Crystal record: Al3As2Sb (P31m)

This crystal was built from Ga3As2Sb (P31m; itself made from GaAs by substitution) by replacing Ga by Al.

Method
Structure relaxed by r2SCAN in our DFT code. Also run on that structure: the hybrid HSE06 (VASP).

Computing times, on virtual CPUs of a shared AMD EPYC server
Method | k-points | One run
r2SCAN (our DFT code) | 4×4×4 | 28 s on 1 CPU
SCAN (GPAW) | 4×4×4 | not given
TASK (VASP) | 4×4×4 | not given
r2SCAN0 (VASP) | 2×2×2 | not given
HSE06 (VASP) | 2×2×2 | not given
One run is the wall time to compute the 12-atom cell from scratch, at fixed geometry with those k-points, plus any analysis of its bands, orbitals and charges, which differs between methods.

Spin-orbit coupling is left out of the properties listed below, though the crystal holds Sb. For the thermal conductivity, force constants were fitted to randomly displaced supercells, with k-meshes of their own, for the phonons' Boltzmann equation with three-phonon, four-phonon and isotope scattering. The crystal is perfect, ordered and at its 0 K volume, and conduction and scattering by electrons are left out. With r2SCAN or PBEsol, half of about 90 measured crystals came within a fifth and nine in ten within a factor of 2, not counting the softest and most anharmonic, for which no value is given. A random alloy can conduct several times less than an ordered one, and tens of times less if its masses differ widely. A learned potential lacks long-range dipole forces, and is typically 10 to 25% from DFT.

Properties
Band gap (eV): r2SCAN gives 1.35, HSE06 gives 1.58
Formation energy (eV/atom): r2SCAN gives −0.477
Volume per atom (Å³): r2SCAN gives 24.95
Mean lattice thermal conductivity at 300 K (W/(m K)): r2SCAN gives 37.2

In r2SCAN the gap is direct; the valence edge is mainly Sb p and As p; the conduction edge is mainly Al s and As s. r2SCAN0 typically makes a semiconductor's gap 0.7 eV too wide. The hybrid r2SCAN0 in the program VASP disagrees on the band gap, giving 2.52 eV. TASK in the program VASP disagrees on the band gap, giving 2.24 eV.

Stability
At 0 K, r2SCAN finds no imaginary vibration at the zone centre.

Structure
The crystal is trigonal (P31m). Its primitive cell in POSCAR format:
Al3As2Sb
1.0
7.1359 0 0
-3.5679 6.1799 0
0 0 6.7886
Al As Sb
6 4 2
Direct
0 0 0.0057
0 0.6854 0.5111
0.3333 0.6667 0.9809
0.3146 0.3146 0.5111
0.6667 0.3333 0.9809
0.6854 0 0.5111
0 0 0.3728
0 0.6723 0.8752
0.3277 0.3277 0.8752
0.6723 0 0.8752
0.3333 0.6667 0.3724
0.6667 0.3333 0.3724